Relaxed structures: In5GaSe5S

Sheets with different numbers of layers were taken from layered In5GaSe5S, stacked as in the bulk. Each sheet stands free in vacuum, and its atoms and in-plane lattice relaxed.

A sheet of In5GaSe5S (Cm), 1 layer, relaxed in PBE+D3(BJ) (GPAW):
12
Lattice="10.4361 -0.0052 0 -0.7451 3.8778 0 0 0 18.4461" pbc="T T F"
Se 2.26 0.434 6.483
Se 8.868 1.704 6.55
S 5.243 3.018 6.825
In 0.005 0.001 7.811
In 2.976 2.582 7.849
In 6.688 1.285 8.007
Ga 6.722 1.292 10.641
In 2.959 2.579 10.626
In 9.667 3.868 10.594
Se 5.311 3.031 11.788
Se 8.835 1.698 11.872
Se 2.209 0.425 11.975

A sheet of In5GaSe5S (Cm), 2 layers, relaxed in PBE+D3(BJ) (GPAW):
24
Lattice="10.4481 -0.0044 0 -0.7457 3.8807 0 0 0 26.6787" pbc="T T F"
Se 2.257 0.434 6.459
Se 8.87 1.704 6.547
S 5.255 3.022 6.813
In 0.006 0.001 7.795
In 2.98 2.585 7.818
In 6.689 1.285 8.006
Ga 6.715 1.29 10.642
In 2.968 2.582 10.591
In 9.679 3.872 10.577
Se 8.844 1.699 11.848
Se 5.3 3.03 11.784
Se 2.223 0.427 11.93
Se 0.7 2.147 14.759
Se 7.336 3.422 14.822
S 4.44 0.853 15.044
In 2.183 0.419 16.096
In 8.898 1.71 16.087
In 5.134 2.998 16.235
In 2.157 0.414 18.873
In 8.868 1.704 18.862
Ga 5.168 3.005 18.873
Se 4.511 0.867 20.026
Se 7.276 3.41 20.121
Se 0.664 2.14 20.224
